Relaxed structures: NbCr2

In NbCr2, one Nb atom in 8 was replaced by Ti or Ta. All runs used one cell of 24 atoms, in which the atoms and the lattice relaxed.

Ti substituting for Nb in NbCr2 (Fd-3m), 1 in 8, relaxed in PBE (Quantum ESPRESSO):
{"group": "P-43m", "cell": {"a": 6.932}, "sites": [["Cr", "4e", 0.375, 0.375, 0.625], ["Cr", "12i", 0.1243, 0.1243, 0.6262], ["Nb", "3c", 0, 0.5, 0.5], ["Nb", "4e", 0.2483, 0.2483, 0.2483], ["Ti", "1a", 0, 0, 0]]}

Ti substituting for Nb in NbCr2 (Fd-3m), 1 in 8, relaxed in r2SCAN+rVV10 (VASP):
{"group": "P-43m", "cell": {"a": 6.873}, "sites": [["Cr", "4e", 0.3749, 0.3749, 0.6251], ["Cr", "12i", 0.1242, 0.1242, 0.6263], ["Nb", "3c", 0, 0.5, 0.5], ["Nb", "4e", 0.2481, 0.2481, 0.2481], ["Ti", "1a", 0, 0, 0]]}

Ta substituting for Nb in NbCr2 (Fd-3m), 1 in 8, relaxed in PBE (Quantum ESPRESSO):
{"group": "P-43m", "cell": {"a": 6.941}, "sites": [["Cr", "4e", 0.3749, 0.3749, 0.6251], ["Cr", "12i", 0.1248, 0.1248, 0.6254], ["Nb", "3c", 0, 0.5, 0.5], ["Nb", "4e", 0.2498, 0.2498, 0.2498], ["Ta", "1a", 0, 0, 0]]}

Ta substituting for Nb in NbCr2 (Fd-3m), 1 in 8, relaxed in r2SCAN+rVV10 (VASP):
{"group": "P-43m", "cell": {"a": 6.883}, "sites": [["Cr", "4e", 0.3749, 0.3749, 0.6251], ["Cr", "12i", 0.1247, 0.1247, 0.6254], ["Nb", "3c", 0, 0.5, 0.5], ["Nb", "4e", 0.2498, 0.2498, 0.2498], ["Ta", "1a", 0, 0, 0]]}
